Trigonal Cu2CdSiO4 from first principles

Cu2CdSiO4 was modelled from Cu2ZnSiO4 (P-3m1; itself made from CuGaO2 by substitution) by replacing Zn by Cd.

We optimised the atoms and lattice with plane-wave PBE in VASP, keeping the symmetry. For comparison we relaxed it with the machine-learned potential SevenNet-l3i5.

Computing times, on virtual CPUs of a shared Intel Xeon (Granite Rapids) server
Method | k-points | One run
PBE (VASP) | 14×14×3 | 3.6 min on 4 CPUs
SevenNet-l3i5 | n/a | under 1 s on 1 CPU
One run is the wall time to compute the 8-atom cell from scratch, at fixed geometry with those k-points, plus any analysis of its bands, orbitals and charges, which differs between methods.

A machine-learned potential finds that this structure, once disturbed, distorts and gains at least 201 meV per atom. The density of states is a broadened average over interpolated bands, and can be 20% or more from the value at the Fermi level itself. PBE often misses the gap of magnetic compounds like this one. The spins were started parallel, and another order may lie lower.

{"space_group": "P-3m1 (No. 164)", "abc_angstrom": [3.095, 3.095, 11.967], "angles": [90, 90, 120], "sites": [["O", "2d", 0.3333, 0.6667, 0.4283], ["O", "2d", 0.3333, 0.6667, 0.1143], ["Si", "1b", 0, 0, 0.5], ["Cu", "2d", 0.3333, 0.6667, 0.2628], ["Cd", "1a", 0, 0, 0]]}

Property | PBE | SevenNet-l3i5
Formation energy (eV/atom) | −0.818 | −0.844
Spin moment per atom (μB) | 0.06 | n/a
Volume per atom (Å³) | 12.41 | 12.22
Bulk modulus (GPa) | n/a | 130
Density of states at E_F (states/eV per atom) | 0.37 | n/a

It has no band gap in PBE, and the states at the Fermi level are mainly O p and Cu d. PBE in our DFT code has no result, as its electronic state failed the program's own checks.

At 0 K, SevenNet-l3i5 finds it unstable, with imaginary vibration in a supercell of 32 atoms (down to 297i cm⁻¹).